Relaxed structures: TaNbN2

In TaNbN2, one Nb atom in 6 (site 1 of 2) was replaced by Sb or Hf. All runs used one cell of 24 atoms, in which the atoms and the lattice relaxed.

TaNbN2 (Cm), relaxed in PBE (VASP):
{"group": "Cm", "cell": {"a": 7.723, "b": 2.956, "c": 7.723, "beta": 96.97}, "sites": [["N", "2a", 0.1663, 0, 0.1651], ["N", "2a", 0.167, 0.5, 0.6681], ["N", "2a", 0.4159, 0, 0.9155], ["N", "2a", 0.4174, 0.5, 0.4179], ["Nb", "2a", 0.2088, 0, 0.458], ["Nb", "2a", 0.4586, 0, 0.2093], ["Ta", "2a", 0.2079, 0.5, 0.9587], ["Ta", "2a", 0.4581, 0.5, 0.7074]]}

TaNbN2 (Cm), relaxed in r2SCAN (VASP):
{"group": "Cm", "cell": {"a": 7.727, "b": 2.956, "c": 7.73, "beta": 97.0}, "sites": [["N", "2a", 0.1664, 0.5, 0.6704], ["N", "2a", 0.1668, 0, 0.1627], ["N", "2a", 0.4157, 0, 0.9139], ["N", "2a", 0.4177, 0.5, 0.4196], ["Nb", "2a", 0.2089, 0, 0.4587], ["Nb", "2a", 0.4588, 0, 0.2089], ["Ta", "2a", 0.2077, 0.5, 0.958], ["Ta", "2a", 0.4579, 0.5, 0.7079]]}

Sb substituting for Nb (site 1 of 2) in TaNbN2 (Cm), 1 in 6, relaxed in PBE (VASP):
24
Lattice="3.8978 4.4468 -0.0299 -3.8978 4.4468 0.0299 -0.984 0 7.7502" pbc="T T T"
Ta 2.208 2.979 0.304
Ta 2.208 5.914 0.304
Ta -1.691 4.447 0.354
N 0.558 1.487 0.655
N 0.558 7.407 0.655
N 0.515 4.447 0.808
Ta 0.044 2.951 2.267
Ta -3.859 4.447 2.294
Ta 0.044 5.942 2.267
N -1.624 1.488 2.571
N -1.628 4.447 2.589
N -1.624 7.405 2.571
Nb -2.149 2.971 4.198
Nb 1.767 4.447 4.165
Nb -2.149 5.923 4.198
N 0.165 2.875 4.379
N 0.165 6.019 4.379
N -3.802 4.447 4.533
Nb -0.454 1.492 6.134
Sb -0.454 4.447 6.122
Nb -0.454 7.401 6.134
N 1.949 4.447 6.422
N -2.262 2.888 6.551
N -2.262 6.006 6.551

Hf substituting for Nb (site 1 of 2) in TaNbN2 (Cm), 1 in 6, relaxed in PBE (VASP):
24
Lattice="3.8671 4.4485 0.0014 -3.8671 4.4485 -0.0014 -0.9146 0 7.6837" pbc="T T T"
Ta 2.225 2.958 0.321
Ta -1.649 4.449 0.325
Ta 2.225 5.939 0.321
N 0.575 1.485 0.655
N 0.566 4.449 0.668
N 0.575 7.412 0.655
Ta -3.812 4.449 2.244
Ta 0.06 2.967 2.252
Ta 0.06 5.93 2.252
N -1.593 1.484 2.547
N 2.274 2.965 2.549
N -1.597 4.449 2.553
Nb -2.121 2.961 4.153
Nb 1.763 4.449 4.161
Nb -2.121 5.936 4.153
N 0.115 2.962 4.451
N -3.758 4.449 4.465
N 0.115 5.935 4.451
Nb -0.399 1.472 6.082
Hf -0.405 4.449 6.074
Nb -0.399 7.425 6.082
N -2.067 2.961 6.427
N 1.834 4.449 6.412
N -2.067 5.936 6.427

Hf substituting for Nb (site 1 of 2) in TaNbN2 (Cm), 1 in 6, relaxed in r2SCAN (VASP):
24
Lattice="3.8665 4.4452 0.0003 -3.8665 4.4452 -0.0003 -0.9167 0 7.6838" pbc="T T T"
Ta 2.224 2.954 0.324
Ta -1.647 4.445 0.33
Ta 2.224 5.937 0.324
N 0.576 1.483 0.667
N 0.565 4.445 0.667
N 0.576 7.408 0.667
Ta 0.06 2.966 2.248
Ta -3.811 4.445 2.241
Ta 0.06 5.925 2.248
N -1.588 1.483 2.53
N -1.591 4.445 2.535
N -1.588 7.408 2.53
Nb -2.123 2.96 4.149
Nb -2.123 5.93 4.149
Nb 1.76 4.445 4.156
N 0.109 2.97 4.447
N 0.109 5.921 4.447
N -3.761 4.445 4.452
Nb -0.401 1.471 6.086
Hf -0.408 4.445 6.077
Nb -0.401 7.419 6.086
N -2.063 2.968 6.446
N 1.811 4.445 6.426
N -2.063 5.922 6.446
